Relaxed structures: BiSb

A uniaxial stress strained BiSb along [001]. Positive strain is tensile. Indices refer to the conventional cell of the ordered crystal (P21/m). The atoms and the rest of the lattice relaxed, so that the only stress is the imposed one.

BiSb (P21/m), -1% uniaxial strain along [001], relaxed in PBE (Quantum ESPRESSO):
{"group": "P2_1/m", "cell": {"a": 4.777, "b": 4.466, "c": 6.459, "beta": 94.22}, "sites": [["Bi", "2e", 0.278, 0.75, 0.9841], ["Sb", "2e", 0.2013, 0.75, 0.5128]]}

BiSb (P21/m), -2% uniaxial strain along [001], relaxed in PBE (Quantum ESPRESSO):
{"group": "P2_1/m", "cell": {"a": 4.786, "b": 4.463, "c": 6.394, "beta": 93.62}, "sites": [["Bi", "2e", 0.279, 0.75, 0.987], ["Sb", "2e", 0.2005, 0.75, 0.5111]]}

BiSb (P21/m), -3% uniaxial strain along [001], relaxed in PBE (Quantum ESPRESSO):
{"group": "P2_1/m", "cell": {"a": 4.817, "b": 4.447, "c": 6.33, "beta": 92.1}, "sites": [["Bi", "2e", 0.282, 0.75, 0.9919], ["Sb", "2e", 0.1982, 0.75, 0.5066]]}

BiSb (P21/m), -3% uniaxial strain along [001], other dimensions held, relaxed in PBE (Quantum ESPRESSO):
{"group": "P2_1/m", "cell": {"a": 4.757, "b": 4.473, "c": 6.328, "beta": 94.61}, "sites": [["Bi", "2e", 0.279, 0.75, 0.9888], ["Sb", "2e", 0.2008, 0.75, 0.5108]]}
